Relaxed structures: Mg2PN3

In Mg2PN3, one Mg atom in 16 was replaced by Be, Y or Re. All runs used one cell of 48 atoms, in which the atoms and the lattice relaxed.

Be substituting for Mg in Mg2PN3 (Cmc21), 1 in 16, relaxed in HSE06:
48
Lattice="-0.0081 5.596 4.7262 0.0024 -5.5837 4.7114 9.6163 -0.009 -0.0059" pbc="T T T"
P 9.609 1.857 2.244
Mg 7.988 -0.976 2.266
P 4.856 -0.92 2.253
Mg 1.547 -0.932 2.361
Mg 3.245 1.88 2.359
Mg 6.394 1.88 2.4
N 3.458 -1.682 2.55
N 8.266 1.037 2.581
N 1.363 1.103 2.604
N 6.159 -1.701 2.722
N 9.576 -2.183 2.946
N 9.59 3.378 2.944
N 4.821 0.618 2.954
Be 6.4 3.691 4.468
P 4.871 -4.694 4.641
P 9.607 -1.901 4.618
P 4.826 0.967 4.606
P 9.526 3.655 4.603
Mg 1.566 -4.656 4.703
Mg 8.003 -4.708 4.704
Mg 3.293 -1.855 4.704
Mg 6.418 -1.871 4.725
Mg 1.559 0.925 4.707
Mg 8.017 0.923 4.685
Mg 3.243 3.753 4.755
N 1.375 -1.123 4.943
N 6.153 1.896 4.874
N 8.07 4.359 4.883
N 3.478 -3.938 4.976
N 6.178 -3.862 5.038
N 8.278 -1.091 5.02
N 3.443 1.699 4.965
N 1.236 4.507 4.982
N 9.599 -3.435 5.294
N 9.586 2.148 5.314
N 4.961 4.913 5.291
N 4.914 -0.551 5.358
P 4.83 -0.858 7.024
Mg 6.384 1.944 6.984
P 9.587 1.883 6.984
Mg 1.548 -0.929 7.059
Mg 8.027 -0.927 7.105
Mg 3.237 1.866 7.079
N 3.454 -1.643 7.324
N 1.337 1.108 7.326
N 8.227 1.097 7.333
N 6.153 -1.68 7.464
N 4.858 0.667 7.693

Be substituting for Mg in Mg2PN3 (Cmc21), 1 in 16, relaxed in PBEsol:
48
Lattice="-0.0046 5.6128 4.7339 0.0019 -5.6025 4.7215 9.642 -0.0055 -0.0028" pbc="T T T"
Mg 8.011 -0.978 2.275
P 4.875 -0.927 2.257
P 9.636 1.864 2.252
Mg 1.55 -0.936 2.368
Mg 3.257 1.886 2.368
Mg 6.413 1.891 2.412
N 3.466 -1.69 2.55
N 8.285 1.039 2.59
N 1.372 1.103 2.609
N 6.182 -1.711 2.735
N 9.616 3.395 2.947
N 9.601 -2.184 2.95
N 4.838 0.622 2.953
Be 6.405 3.72 4.49
P 9.633 -1.902 4.631
P 4.841 0.974 4.614
P 9.55 3.672 4.615
Mg 1.57 -4.671 4.715
P 4.888 -4.708 4.652
Mg 8.026 -4.722 4.72
Mg 3.307 -1.863 4.713
Mg 6.438 -1.875 4.743
Mg 1.562 0.927 4.717
Mg 8.037 0.93 4.698
Mg 3.253 3.769 4.766
N 6.172 1.913 4.883
N 8.085 4.377 4.895
N 3.485 -3.953 4.991
N 1.386 -1.126 4.951
N 8.298 -1.087 5.036
N 3.447 1.709 4.971
N 1.244 4.524 4.992
N 6.2 -3.87 5.053
N 9.624 -3.447 5.303
N 9.612 2.153 5.321
N 4.997 4.917 5.291
N 4.928 -0.556 5.363
P 4.844 -0.862 7.038
Mg 6.404 1.949 6.998
P 9.614 1.888 7
Mg 1.551 -0.935 7.072
Mg 8.048 -0.929 7.125
Mg 3.249 1.869 7.09
N 3.46 -1.65 7.34
N 1.348 1.107 7.339
N 8.247 1.098 7.352
N 6.173 -1.686 7.483
N 4.876 0.674 7.702

Be substituting for Mg in Mg2PN3 (Cmc21), 1 in 16, relaxed in r2SCAN:
48
Lattice="-0.007 5.603 4.7295 0.0019 -5.5917 4.716 9.6305 -0.0077 -0.0053" pbc="T T T"
P 9.624 1.859 2.246
Mg 8 -0.977 2.271
P 4.865 -0.925 2.255
Mg 1.549 -0.934 2.367
Mg 3.25 1.881 2.364
Mg 6.404 1.882 2.405
N 3.462 -1.687 2.551
N 8.277 1.038 2.584
N 1.366 1.103 2.606
N 6.17 -1.705 2.728
N 9.589 -2.182 2.945
N 9.605 3.386 2.943
N 4.828 0.621 2.952
Be 6.407 3.702 4.472
P 4.879 -4.698 4.644
P 9.62 -1.9 4.622
P 4.833 0.971 4.608
P 9.542 3.664 4.606
Mg 1.568 -4.662 4.711
Mg 8.015 -4.711 4.712
Mg 3.298 -1.858 4.711
Mg 6.428 -1.872 4.734
Mg 1.561 0.927 4.714
Mg 8.029 0.926 4.692
Mg 3.248 3.76 4.763
N 1.378 -1.123 4.946
N 6.164 1.899 4.878
N 8.083 4.369 4.888
N 3.482 -3.943 4.98
N 6.188 -3.866 5.043
N 8.289 -1.091 5.026
N 3.447 1.704 4.969
N 1.241 4.514 4.986
N 9.613 -3.441 5.296
N 9.6 2.15 5.314
N 4.974 4.915 5.291
N 4.918 -0.556 5.357
P 4.837 -0.861 7.027
Mg 6.394 1.945 6.992
P 9.601 1.884 6.989
Mg 1.55 -0.932 7.067
Mg 8.039 -0.928 7.115
Mg 3.242 1.866 7.087
N 3.458 -1.647 7.33
N 1.341 1.108 7.332
N 8.238 1.097 7.34
N 6.163 -1.684 7.467
N 4.867 0.669 7.695

Be substituting for Mg in Mg2PN3 (Cmc21), 1 in 16, relaxed in r2SCAN+D3(BJ)-ATM:
48
Lattice="-0.0057 5.5891 4.7092 0.0019 -5.5788 4.6969 9.6086 -0.0065 -0.0039" pbc="T T T"
P 4.856 -0.924 2.245
P 9.602 1.854 2.237
Mg 7.981 -0.975 2.267
Mg 1.546 -0.933 2.362
Mg 3.243 1.877 2.359
Mg 6.391 1.878 2.399
N 3.454 -1.684 2.537
N 8.257 1.035 2.574
N 1.365 1.099 2.594
N 6.158 -1.703 2.72
N 9.567 -2.175 2.93
N 4.818 0.621 2.935
N 9.583 3.38 2.928
Be 6.388 3.699 4.458
P 4.87 -4.687 4.625
P 9.599 -1.893 4.603
P 4.822 0.97 4.588
P 9.52 3.657 4.588
Mg 1.566 -4.651 4.696
Mg 7.998 -4.701 4.699
Mg 3.292 -1.854 4.694
Mg 6.415 -1.867 4.722
Mg 1.558 0.924 4.698
Mg 8.009 0.925 4.678
Mg 3.24 3.753 4.748
N 1.378 -1.12 4.924
N 3.437 1.702 4.945
N 6.151 1.898 4.858
N 8.062 4.361 4.868
N 3.474 -3.934 4.96
N 6.177 -3.855 5.023
N 8.27 -1.085 5.006
N 1.241 4.504 4.964
N 9.591 -3.433 5.272
N 4.906 -0.555 5.33
N 9.579 2.144 5.289
N 4.971 4.899 5.264
Mg 1.547 -0.931 7.042
P 4.826 -0.86 6.996
Mg 6.382 1.94 6.967
P 9.58 1.879 6.96
Mg 8.021 -0.926 7.09
Mg 3.236 1.861 7.06
N 3.449 -1.644 7.3
N 1.341 1.103 7.3
N 8.219 1.093 7.31
N 6.151 -1.681 7.433
N 4.858 0.669 7.659

Be substituting for Mg in Mg2PN3 (Cmc21), 1 in 16, relaxed in HISS:
48
Lattice="-0.0093 5.5762 4.6983 0.0026 -5.5633 4.6828 9.5878 -0.0102 -0.0069" pbc="T T T"
N 4.948 -0.672 0.565
P 4.84 -0.914 2.237
P 9.58 1.851 2.227
Mg 7.962 -0.974 2.258
Mg 3.234 1.873 2.348
Mg 1.543 -0.928 2.351
Mg 6.376 1.87 2.386
N 3.451 -1.673 2.533
N 8.245 1.035 2.561
N 1.354 1.102 2.584
N 6.135 -1.692 2.703
N 9.547 -2.181 2.927
N 4.806 0.612 2.937
N 9.56 3.36 2.925
Be 6.388 3.67 4.436
P 4.855 -4.678 4.611
P 9.577 -1.896 4.586
P 4.812 0.961 4.576
P 9.498 3.639 4.572
Mg 7.977 -4.692 4.679
Mg 1.563 -4.639 4.681
Mg 6.398 -1.865 4.7
Mg 3.28 -1.847 4.682
Mg 1.555 0.922 4.684
Mg 7.992 0.918 4.662
Mg 3.231 3.738 4.732
N 6.132 1.884 4.842
N 3.472 -3.924 4.941
N 1.365 -1.12 4.91
N 3.437 1.69 4.933
N 8.051 4.339 4.851
N 1.228 4.489 4.948
N 6.155 -3.851 5.002
N 8.256 -1.092 4.983
N 9.57 -3.419 5.261
N 4.899 -0.544 5.325
N 9.557 2.143 5.281
Mg 6.365 1.938 6.949
P 9.558 1.877 6.939
Mg 1.544 -0.925 7.023
P 4.816 -0.853 6.979
Mg 3.226 1.86 7.044
Mg 8.002 -0.923 7.064
N 3.448 -1.634 7.274
N 1.328 1.108 7.279
N 8.206 1.094 7.284
N 6.131 -1.673 7.412
N 4.843 0.659 7.647

Y substituting for Mg in Mg2PN3 (Cmc21), 1 in 16, spin-polarized, relaxed in HSE06:
48
Lattice="-0.0106 5.6878 4.7297 -0.0043 -5.6797 4.7201 9.7969 -0.0053 -0.0153" pbc="T T T"
N 4.736 -0.563 0.64
Mg 1.588 -0.924 2.332
P 4.803 -0.889 2.285
Mg 6.491 1.835 2.3
P 0.002 1.938 2.279
Mg 3.279 1.904 2.325
Mg 8.218 -0.959 2.427
N 3.467 -1.714 2.627
N 6.198 -1.677 2.587
N 1.369 1.133 2.608
N 8.429 1.143 2.611
N 0.039 -2.225 2.961
N 4.829 0.641 2.962
N 0.007 3.481 2.962
P 4.855 -4.765 4.595
P 0.01 -1.918 4.622
P 4.843 0.87 4.632
P 0.054 3.801 4.627
Mg 1.599 -4.728 4.697
Mg 8.247 -4.697 4.682
Mg 3.233 -1.892 4.7
Mg 8.216 0.945 4.741
Mg 1.607 0.961 4.739
Mg 3.271 3.769 4.714
Mg 6.45 -1.893 4.756
Y 6.508 3.764 4.843
N 6.269 -4.022 4.909
N 3.517 -3.916 4.908
N 8.418 -1.137 4.888
N 1.431 4.575 4.939
N 1.349 -1.095 4.991
N 6.255 1.544 4.993
N 3.531 1.738 4.998
N 8.561 4.679 4.978
N 0.013 -3.443 5.328
N 4.784 -0.657 5.295
N 0.018 2.262 5.317
P 4.874 -0.944 6.959
Mg 8.226 -0.947 7.005
P 0.014 1.939 6.979
Mg 1.611 -0.928 7.1
Mg 3.297 1.915 7.103
Mg 6.53 1.87 7.119
N 6.283 -1.75 7.153
N 3.53 -1.751 7.344
N 1.379 1.134 7.311
N 8.461 1.101 7.298
N 4.882 0.583 7.67

Y substituting for Mg in Mg2PN3 (Cmc21), 1 in 16, spin-polarized, relaxed in PBEsol:
48
Lattice="-0.0105 5.7111 4.7388 -0.0033 -5.7038 4.73 9.8156 -0.0061 -0.0142" pbc="T T T"
N 4.751 -0.569 0.632
Mg 1.592 -0.928 2.347
P 4.826 -0.902 2.287
Mg 6.51 1.847 2.296
P 0.005 1.944 2.282
Mg 3.293 1.908 2.342
Mg 8.237 -0.956 2.436
N 3.479 -1.723 2.636
N 6.234 -1.7 2.573
N 1.379 1.136 2.615
N 8.442 1.14 2.609
N 0.035 -2.233 2.96
N 4.867 0.644 2.965
N 0.004 3.498 2.965
P 4.863 -4.778 4.607
P 0.01 -1.923 4.63
P 4.865 0.88 4.644
P 0.046 3.812 4.639
Mg 1.604 -4.745 4.711
Mg 8.264 -4.728 4.702
Mg 3.242 -1.897 4.719
Mg 8.237 0.942 4.742
Mg 1.611 0.966 4.749
Mg 3.27 3.788 4.723
Mg 6.466 -1.901 4.756
Y 6.499 3.776 4.834
N 6.287 -4.03 4.909
N 3.519 -3.927 4.93
N 8.426 -1.139 4.898
N 1.355 -1.094 4.996
N 6.283 1.571 5.021
N 3.54 1.751 4.999
N 1.424 4.6 4.957
N 8.546 4.672 5.002
N 0.015 -3.46 5.333
N 4.806 -0.658 5.302
N 0.011 2.262 5.323
Mg 8.239 -0.953 7.02
P 4.881 -0.948 6.98
P 0.013 1.942 6.996
Mg 1.609 -0.932 7.112
Mg 3.304 1.927 7.111
N 6.297 -1.76 7.18
Mg 6.53 1.865 7.159
N 1.388 1.135 7.326
N 8.468 1.103 7.319
N 3.527 -1.76 7.354
N 4.882 0.591 7.681

Y substituting for Mg in Mg2PN3 (Cmc21), 1 in 16, spin-polarized, relaxed in r2SCAN:
48
Lattice="-0.0132 5.6955 4.7344 -0.0026 -5.6864 4.7235 9.8183 -0.009 -0.0162" pbc="T T T"
N 4.742 -0.568 0.636
Mg 1.587 -0.926 2.332
P 4.803 -0.891 2.288
Mg 6.503 1.828 2.31
P 0.001 1.937 2.28
Mg 3.283 1.908 2.325
Mg 8.233 -0.974 2.434
N 3.465 -1.718 2.627
N 6.2 -1.68 2.595
N 1.373 1.133 2.61
N 8.446 1.137 2.614
N 0.043 -2.227 2.959
N 4.829 0.646 2.959
N 0.005 3.486 2.96
P 4.87 -4.769 4.597
P 0.012 -1.918 4.625
P 4.85 0.873 4.633
P 0.055 3.808 4.629
Mg 1.603 -4.732 4.701
Mg 8.267 -4.704 4.687
Mg 3.237 -1.892 4.703
Mg 8.236 0.946 4.75
Mg 1.611 0.964 4.748
Mg 3.274 3.773 4.722
Mg 6.462 -1.898 4.763
N 6.288 -4.03 4.916
N 3.527 -3.918 4.907
N 8.434 -1.143 4.888
Y 6.526 3.772 4.853
N 1.435 4.584 4.94
N 1.352 -1.095 4.998
N 6.27 1.543 4.986
N 3.538 1.742 5.008
N 8.582 4.687 4.978
N 0.015 -3.451 5.328
N 4.794 -0.66 5.295
N 0.023 2.263 5.318
Mg 8.246 -0.953 7.01
P 4.885 -0.947 6.962
P 0.016 1.939 6.984
Mg 1.614 -0.93 7.112
Mg 3.304 1.915 7.117
Mg 6.554 1.874 7.119
N 6.298 -1.757 7.16
N 1.385 1.134 7.317
N 8.483 1.092 7.303
N 3.538 -1.753 7.352
N 4.898 0.587 7.671

Y substituting for Mg in Mg2PN3 (Cmc21), 1 in 16, spin-polarized, relaxed in r2SCAN+D3(BJ)-ATM:
48
Lattice="-0.0135 5.6823 4.7159 -0.0028 -5.6726 4.7043 9.7933 -0.0091 -0.0167" pbc="T T T"
N 4.729 -0.567 0.631
Mg 1.584 -0.923 2.326
P 4.791 -0.891 2.278
Mg 6.487 1.823 2.303
P 0.001 1.931 2.27
Mg 3.273 1.903 2.319
Mg 8.21 -0.971 2.426
N 3.454 -1.716 2.615
N 6.186 -1.678 2.587
N 1.371 1.129 2.599
N 8.422 1.132 2.601
N 0.043 -2.22 2.943
N 4.817 0.646 2.944
N 0.004 3.48 2.945
P 4.858 -4.757 4.577
P 0.011 -1.912 4.605
P 4.837 0.872 4.614
P 0.054 3.801 4.61
Mg 1.6 -4.72 4.686
Mg 8.244 -4.692 4.671
Mg 3.227 -1.888 4.688
Mg 6.446 -1.893 4.747
Mg 8.215 0.944 4.733
Mg 1.608 0.962 4.733
Mg 3.265 3.763 4.708
Y 6.508 3.762 4.832
N 6.274 -4.019 4.894
N 3.516 -3.907 4.887
N 8.41 -1.138 4.867
N 1.432 4.576 4.919
N 1.349 -1.089 4.977
N 6.256 1.539 4.967
N 3.528 1.74 4.988
N 8.558 4.678 4.959
N 0.015 -3.443 5.303
N 4.781 -0.66 5.27
N 0.022 2.256 5.292
P 4.872 -0.947 6.933
Mg 8.223 -0.95 6.984
P 0.015 1.934 6.955
N 6.284 -1.755 7.126
Mg 1.611 -0.927 7.087
Mg 3.296 1.91 7.093
Mg 6.537 1.871 7.096
N 3.526 -1.75 7.322
N 1.383 1.131 7.287
N 8.459 1.089 7.273
N 4.886 0.587 7.636

Y substituting for Mg in Mg2PN3 (Cmc21), 1 in 16, spin-polarized, relaxed in HISS:
48
Lattice="-0.0104 5.6654 4.7033 -0.0044 -5.6579 4.6943 9.7708 -0.0051 -0.0151" pbc="T T T"
N 4.724 -0.558 0.637
Mg 1.585 -0.92 2.323
P 4.788 -0.884 2.271
Mg 6.472 1.826 2.292
P 0.002 1.934 2.265
Mg 3.267 1.897 2.317
Mg 8.197 -0.953 2.419
N 3.462 -1.706 2.609
N 6.173 -1.666 2.574
N 1.359 1.132 2.59
N 8.41 1.145 2.595
N 0.039 -2.221 2.945
N 4.811 0.633 2.946
N 0.008 3.464 2.947
P 4.842 -4.75 4.568
P 0.011 -1.912 4.594
P 4.828 0.864 4.604
P 0.057 3.786 4.6
Mg 1.595 -4.711 4.676
Mg 8.225 -4.676 4.661
Mg 3.223 -1.887 4.675
Mg 6.434 -1.886 4.732
Mg 8.192 0.942 4.721
Mg 1.603 0.957 4.718
Mg 3.262 3.754 4.693
Y 6.498 3.75 4.82
N 6.247 -4.013 4.879
N 3.512 -3.904 4.877
N 8.401 -1.136 4.859
N 1.426 4.553 4.908
N 8.55 4.664 4.948
N 1.342 -1.095 4.959
N 6.233 1.53 4.959
N 3.526 1.728 4.968
N 0.013 -3.425 5.3
N 4.768 -0.651 5.265
N 0.021 2.258 5.288
P 4.859 -0.939 6.914
P 0.015 1.934 6.938
Mg 8.203 -0.942 6.969
N 6.26 -1.74 7.109
Mg 1.61 -0.925 7.065
Mg 3.287 1.905 7.069
Mg 6.514 1.861 7.081
N 3.526 -1.742 7.302
N 1.371 1.132 7.268
N 8.444 1.1 7.254
N 4.869 0.574 7.628

Re substituting for Mg in Mg2PN3 (Cmc21), 1 in 16, spin-polarized, relaxed in HSE06:
48
Lattice="-0.0131 5.6857 4.6853 0.0015 -5.6749 4.6724 9.7343 -0.0125 -0.0119" pbc="T T T"
N 4.799 -0.536 0.585
P 4.822 -0.892 2.22
P -0.005 1.914 2.23
Mg 1.592 -0.957 2.333
Mg 8.176 -0.947 2.286
Mg 3.26 1.899 2.331
N 6.234 -1.699 2.441
Mg 6.465 1.912 2.372
N 3.502 -1.725 2.583
N 1.358 1.101 2.552
N 8.364 1.106 2.556
N 9.732 -2.232 2.903
N 4.846 0.617 2.926
N 0.016 3.441 2.918
P 4.85 -4.699 4.552
Mg 6.481 -1.88 4.633
P 9.728 -1.932 4.567
P 4.833 0.882 4.585
P 0.038 3.749 4.572
Mg 1.579 -4.753 4.686
Mg 8.119 -4.733 4.668
Mg 3.266 -1.881 4.701
Mg 1.565 0.929 4.68
Mg 8.15 0.942 4.687
Mg 3.323 3.74 4.673
Re 6.343 3.775 4.817
N 3.48 -3.919 4.88
N 6.215 -3.903 4.888
N 1.357 -1.119 4.913
N 8.37 -1.127 4.91
N 6.225 1.646 4.91
N 3.473 1.669 4.929
N 1.412 4.531 4.901
N 8.447 4.605 4.877
N 9.727 -3.47 5.235
N 4.895 -0.649 5.264
N 0.003 2.223 5.264
P 4.861 -0.914 6.938
P 9.72 1.915 6.913
Mg 1.587 -0.935 7.035
Mg 3.248 1.902 7.038
Mg 6.466 1.89 7.003
Mg 8.146 -0.958 7.078
N 3.498 -1.721 7.238
N 8.355 1.116 7.238
N 6.232 -1.716 7.302
N 1.343 1.12 7.263
N 4.855 0.633 7.589

Re substituting for Mg in Mg2PN3 (Cmc21), 1 in 16, spin-polarized, relaxed in PBEsol:
48
Lattice="-0.011 5.703 4.692 -0.0009 -5.6909 4.6776 9.7532 -0.0086 -0.0122" pbc="T T T"
N 4.832 -0.545 0.573
P 4.838 -0.901 2.218
P 9.745 1.905 2.219
Mg 1.596 -0.965 2.34
Mg 8.193 -0.946 2.287
Mg 3.265 1.903 2.339
N 6.262 -1.703 2.442
Mg 6.475 1.928 2.38
N 3.51 -1.737 2.584
N 1.362 1.095 2.553
N 8.37 1.108 2.558
N 9.747 -2.233 2.901
N 4.859 0.623 2.923
N 0.017 3.451 2.916
P 4.862 -4.702 4.559
Mg 6.502 -1.874 4.629
P 9.747 -1.931 4.573
P 4.835 0.893 4.588
P 0.037 3.758 4.578
Mg 1.575 -4.768 4.696
Mg 8.122 -4.744 4.675
Mg 3.282 -1.885 4.713
Mg 1.559 0.927 4.685
Mg 8.157 0.959 4.695
Mg 3.34 3.75 4.684
Re 6.37 3.789 4.825
N 3.477 -3.931 4.891
N 6.228 -3.894 4.897
N 1.37 -1.125 4.918
N 8.386 -1.113 4.921
N 3.463 1.673 4.933
N 6.226 1.688 4.911
N 1.417 4.547 4.909
N 8.445 4.617 4.88
N 9.738 -3.481 5.234
N 4.92 -0.647 5.269
N 0 2.223 5.266
P 9.735 1.919 6.923
Mg 1.589 -0.939 7.046
P 4.874 -0.912 6.953
Mg 3.25 1.905 7.047
Mg 6.477 1.907 7.011
Mg 8.162 -0.956 7.09
N 3.504 -1.726 7.245
N 8.361 1.118 7.248
N 6.253 -1.716 7.335
N 1.347 1.116 7.274
N 4.867 0.647 7.594

Re substituting for Mg in Mg2PN3 (Cmc21), 1 in 16, spin-polarized, relaxed in r2SCAN:
48
Lattice="-0.0151 5.697 4.6902 0.0031 -5.6855 4.6764 9.7471 -0.0156 -0.0124" pbc="T T T"
N 4.817 -0.528 0.586
P 4.828 -0.895 2.223
P -0.004 1.914 2.23
Mg 1.591 -0.96 2.337
Mg 8.181 -0.958 2.275
Mg 3.264 1.903 2.337
Mg 6.476 1.91 2.37
N 6.24 -1.704 2.455
N 3.503 -1.726 2.581
N 1.363 1.1 2.553
N 8.374 1.099 2.555
N 9.74 -2.237 2.901
N 4.853 0.623 2.926
N 0.016 3.446 2.916
P 4.862 -4.699 4.554
Mg 6.492 -1.879 4.642
P 9.74 -1.936 4.571
P 4.837 0.884 4.588
P 0.038 3.758 4.574
Mg 1.584 -4.761 4.694
Mg 8.135 -4.743 4.673
Mg 3.268 -1.881 4.707
Mg 1.566 0.932 4.687
Mg 8.165 0.935 4.694
Mg 3.336 3.748 4.683
Re 6.318 3.756 4.822
N 3.487 -3.921 4.883
N 6.231 -3.905 4.887
N 1.36 -1.118 4.915
N 8.381 -1.131 4.923
N 6.239 1.643 4.916
N 3.475 1.67 4.936
N 1.417 4.541 4.904
N 8.455 4.615 4.873
N 9.743 -3.481 5.234
N 4.902 -0.652 5.265
N 0.002 2.226 5.265
P 4.863 -0.919 6.943
P 9.731 1.914 6.918
Mg 1.587 -0.936 7.045
Mg 3.252 1.906 7.048
Mg 6.477 1.892 7.02
Mg 8.154 -0.966 7.1
N 3.497 -1.723 7.242
N 8.364 1.113 7.244
N 6.237 -1.726 7.305
N 1.346 1.123 7.27
N 4.862 0.636 7.593

Re substituting for Mg in Mg2PN3 (Cmc21), 1 in 16, spin-polarized, relaxed in r2SCAN+D3(BJ)-ATM:
48
Lattice="-0.0153 5.6841 4.67 0.0036 -5.6726 4.6564 9.7239 -0.0162 -0.0121" pbc="T T T"
N 4.805 -0.529 0.58
P 4.817 -0.895 2.213
P -0.005 1.909 2.219
Mg 1.589 -0.958 2.331
Mg 8.161 -0.956 2.274
Mg 3.255 1.898 2.331
N 6.228 -1.701 2.449
Mg 6.459 1.905 2.363
N 1.36 1.095 2.54
N 8.351 1.096 2.543
N 3.493 -1.726 2.569
N 9.718 -2.232 2.885
N 4.84 0.623 2.909
N 0.016 3.44 2.9
P 4.85 -4.688 4.533
P 9.718 -1.931 4.55
Mg 6.477 -1.875 4.629
P 4.824 0.883 4.567
P 0.039 3.751 4.554
Mg 1.581 -4.751 4.678
Mg 8.114 -4.733 4.657
Mg 3.26 -1.878 4.69
Mg 1.563 0.929 4.671
Mg 8.144 0.934 4.678
Mg 3.327 3.739 4.668
Re 6.311 3.75 4.8
N 3.476 -3.912 4.861
N 6.218 -3.896 4.865
N 1.36 -1.115 4.893
N 8.361 -1.126 4.899
N 6.225 1.64 4.894
N 3.464 1.669 4.913
N 1.416 4.532 4.882
N 8.435 4.605 4.854
N 9.72 -3.475 5.208
N 4.888 -0.652 5.237
N 0.002 2.219 5.238
P 4.851 -0.918 6.911
P 9.708 1.907 6.888
Mg 1.585 -0.934 7.019
Mg 3.243 1.901 7.022
Mg 6.461 1.89 6.995
Mg 8.136 -0.963 7.069
N 3.488 -1.722 7.211
N 1.344 1.117 7.238
N 8.342 1.108 7.212
N 6.225 -1.724 7.267
N 4.851 0.635 7.556

Re substituting for Mg in Mg2PN3 (Cmc21), 1 in 16, spin-polarized, relaxed in HISS:
48
Lattice="-0.0128 5.6652 4.6586 0.0028 -5.655 4.6465 9.7091 -0.0133 -0.0102" pbc="T T T"
N 4.783 -0.531 0.585
P 4.808 -0.886 2.208
P -0.004 1.911 2.217
Mg 1.59 -0.951 2.325
Mg 8.154 -0.944 2.289
Mg 3.252 1.892 2.324
N 6.21 -1.691 2.427
Mg 6.449 1.9 2.36
N 1.351 1.102 2.536
N 8.348 1.106 2.54
N 3.497 -1.716 2.565
N 0.001 -2.217 2.899
N 4.832 0.611 2.91
N 0.014 3.427 2.903
P 4.838 -4.688 4.524
P 9.705 -1.928 4.54
P 0.038 3.736 4.546
Mg 8.103 -4.718 4.648
Mg 6.461 -1.877 4.621
P 4.825 0.877 4.558
Mg 1.579 -4.735 4.665
Mg 3.253 -1.876 4.677
Mg 1.567 0.928 4.661
Mg 8.13 0.935 4.667
Mg 3.307 3.73 4.652
N 3.478 -3.907 4.849
Re 6.331 3.764 4.792
N 6.197 -3.901 4.854
N 1.349 -1.116 4.882
N 8.352 -1.129 4.874
N 6.21 1.627 4.882
N 3.475 1.665 4.898
N 1.404 4.515 4.87
N 8.433 4.587 4.857
N 9.705 -3.453 5.209
N 4.872 -0.645 5.231
N 0.005 2.221 5.234
P 4.846 -0.912 6.892
P -0.011 1.922 6.882
Mg 8.123 -0.956 7.039
Mg 1.586 -0.932 7.001
Mg 3.241 1.895 7.004
Mg 6.45 1.878 6.973
N 3.493 -1.714 7.195
N 6.209 -1.711 7.246
N 1.338 1.118 7.217
N 8.341 1.114 7.194
N 4.841 0.621 7.546
